Relaxed structures: ScCo2Zn

In ScCo2Zn, a fraction x of the Zn atoms was replaced by Mg. Every composition used one cell of 8 atoms with 2 of these sites, and the atoms and the lattice relaxed.

ScCo2Zn (Cmcm), spin-polarized, relaxed in BEEF-vdW (VASP) (doubtful):
{"group": "Cmcm", "cell": {"a": 5.81, "b": 8.601, "c": 4.322}, "sites": [["Co", "8g", 0.235, 0.3949, 0.75], ["Sc", "4c", 0, 0.1379, 0.75], ["Zn", "4c", 0, 0.3561, 0.25]]}

ScCo2Zn (Cmcm), spin-polarized, relaxed in r2SCAN (our DFT code) (doubtful):
{"group": "Cmcm", "cell": {"a": 5.521, "b": 9.292, "c": 4.31}, "sites": [["Co", "8g", 0.2122, 0.4226, 0.75], ["Sc", "4c", 0, 0.1468, 0.75], ["Zn", "4c", 0, 0.3316, 0.25]]}

Sc2Co4MgZn (Amm2), relaxed in BEEF-vdW (VASP):
{"group": "Amm2", "cell": {"a": 4.324, "b": 6.03, "c": 8.572}, "sites": [["Co", "4d", 0, 0.2491, 0.6167], ["Co", "4e", 0.5, 0.2496, 0.8842], ["Mg", "2a", 0, 0, 0.3758], ["Sc", "2a", 0, 0, 0.8604], ["Sc", "2b", 0.5, 0, 0.1337], ["Zn", "2b", 0.5, 0, 0.6283]]}

Sc2Co4MgZn (Amm2), relaxed in r2SCAN (our DFT code) (doubtful: the cells may be in different spin or electronic states, so their differences needn't come from the stated change):
{"group": "Amm2", "cell": {"a": 4.275, "b": 5.955, "c": 8.451}, "sites": [["Co", "4d", 0, 0.2477, 0.617], ["Co", "4e", 0.5, 0.2495, 0.384], ["Mg", "2a", 0, 0, 0.3762], ["Sc", "2a", 0, 0, 0.8603], ["Sc", "2b", 0.5, 0, 0.1336], ["Zn", "2b", 0.5, 0, 0.6279]]}

Sc2Co4MgZn (Amm2), relaxed in HSE06 (our DFT code):
{"group": "Amm2", "cell": {"a": 4.274, "b": 5.978, "c": 8.431}, "sites": [["Co", "4d", 0, 0.2477, 0.1204], ["Co", "4e", 0.5, 0.2483, 0.8801], ["Mg", "2a", 0, 0, 0.381], ["Sc", "2a", 0, 0, 0.8607], ["Sc", "2b", 0.5, 0, 0.1328], ["Zn", "2b", 0.5, 0, 0.6244]]}

ScCo2Mg (Cmcm), relaxed in r2SCAN (our DFT code) (doubtful: the cells may be in different spin or electronic states, so their differences needn't come from the stated change):
{"group": "Cmcm", "cell": {"a": 6.081, "b": 8.573, "c": 4.319}, "sites": [["Co", "8g", 0.2445, 0.1204, 0.25], ["Mg", "4c", 0, 0.3786, 0.25], ["Sc", "4c", 0, 0.1343, 0.75]]}

ScCo2Mg (Cmcm), relaxed in HSE06 (our DFT code):
{"group": "Cmcm", "cell": {"a": 6.077, "b": 8.564, "c": 4.308}, "sites": [["Co", "8g", 0.2442, 0.1227, 0.25], ["Mg", "4c", 0, 0.3804, 0.25], ["Sc", "4c", 0, 0.1336, 0.75]]}
